Relaxed structures: YIn2GaN4

In YIn2GaN4, every In atom was replaced by Al or Sc. Each began in the structure of YIn2GaN4, and the atoms and the lattice relaxed within its symmetry.

YIn2GaN4 (Pm), relaxed in r2SCAN+SOC:
{"group": "Pm", "cell": {"a": 5.514, "b": 3.514, "c": 6.193, "beta": 90.43}, "sites": [["Ga", "1a", 0.5036, 0, 0.3291], ["In", "1a", 0, 0, 0.0129], ["In", "1b", 0.0017, 0.5, 0.4895], ["N", "1a", 0.1481, 0, 0.3356], ["N", "1a", 0.6085, 0, 0.0314], ["N", "1b", 0.096, 0.5, 0.8304], ["N", "1b", 0.607, 0.5, 0.4715], ["Y", "1b", 0.508, 0.5, 0.8329]]}

YAl2GaN4 (Pm), relaxed in r2SCAN+SOC:
{"group": "Pm", "cell": {"a": 5.269, "b": 3.283, "c": 5.747, "beta": 90.72}, "sites": [["Al", "1a", 0.9918, 0, 0.0102], ["Al", "1b", 0.9975, 0.5, 0.4912], ["Ga", "1a", 0.5032, 0, 0.3326], ["N", "1a", 0.1226, 0, 0.3365], ["N", "1a", 0.6426, 0, 0.032], ["N", "1b", 0.068, 0.5, 0.8322], ["N", "1b", 0.641, 0.5, 0.4685], ["Y", "1b", 0.5062, 0.5, 0.8301]]}

YSc2GaN4 (Pm), relaxed in r2SCAN+SOC:
{"group": "Pm", "cell": {"a": 4.862, "b": 3.583, "c": 6.406, "beta": 90.13}, "sites": [["Ga", "1a", 0.5151, 0, 0.3283], ["N", "1a", 0.1097, 0, 0.335], ["N", "1a", 0.5878, 0, 0.0297], ["N", "1b", 0.0588, 0.5, 0.8318], ["N", "1b", 0.5905, 0.5, 0.4724], ["Sc", "1a", 0.0329, 0, 0.0163], ["Sc", "1b", 0.0342, 0.5, 0.4902], ["Y", "1b", 0.5439, 0.5, 0.8297]]}

YSc2GaN4 (Pm), held on the lattice of YIn2GaN4, relaxed in HSE06:
{"group": "Pm", "cell": {"a": 5.503, "b": 3.51, "c": 6.177, "beta": 90.39}, "sites": [["Ga", "1a", 0.5007, 0, 0.3284], ["N", "1a", 0.1368, 0, 0.3357], ["N", "1a", 0.6178, 0, 0.0272], ["N", "1b", 0.0824, 0.5, 0.8326], ["N", "1b", 0.618, 0.5, 0.4732], ["Sc", "1a", 0.0009, 0, 0.0124], ["Sc", "1b", 0.0083, 0.5, 0.4921], ["Y", "1b", 0.5078, 0.5, 0.8318]]}

YSc2GaN4 (Pm), held on the lattice of YIn2GaN4, relaxed in PBEsol:
{"group": "Pm", "cell": {"a": 5.497, "b": 3.503, "c": 6.176, "beta": 90.45}, "sites": [["Ga", "1a", 0.501, 0, 0.3288], ["N", "1a", 0.1364, 0, 0.3358], ["N", "1a", 0.6179, 0, 0.0267], ["N", "1b", 0.0819, 0.5, 0.8326], ["N", "1b", 0.6188, 0.5, 0.4736], ["Sc", "1a", 0.0013, 0, 0.0125], ["Sc", "1b", 0.0086, 0.5, 0.4924], ["Y", "1b", 0.5071, 0.5, 0.8311]]}

YSc2GaN4 (Pm), held on the lattice of YIn2GaN4, relaxed in r2SCAN:
{"group": "Pm", "cell": {"a": 5.514, "b": 3.515, "c": 6.194, "beta": 90.43}, "sites": [["Ga", "1a", 0.5007, 0, 0.3284], ["N", "1a", 0.1378, 0, 0.3359], ["N", "1a", 0.6174, 0, 0.0279], ["N", "1b", 0.0814, 0.5, 0.8326], ["N", "1b", 0.6182, 0.5, 0.4723], ["Sc", "1a", 0.001, 0, 0.0128], ["Sc", "1b", 0.0085, 0.5, 0.492], ["Y", "1b", 0.5077, 0.5, 0.8314]]}

YSc2GaN4 (Pm), held on the lattice of YIn2GaN4, relaxed in r2SCAN+SOC:
{"group": "Pm", "cell": {"a": 5.514, "b": 3.514, "c": 6.193, "beta": 90.43}, "sites": [["Ga", "1a", 0.5007, 0, 0.3284], ["N", "1a", 0.1378, 0, 0.3359], ["N", "1a", 0.6174, 0, 0.0279], ["N", "1b", 0.0814, 0.5, 0.8326], ["N", "1b", 0.6182, 0.5, 0.4723], ["Sc", "1a", 0.001, 0, 0.0128], ["Sc", "1b", 0.0085, 0.5, 0.492], ["Y", "1b", 0.5077, 0.5, 0.8313]]}
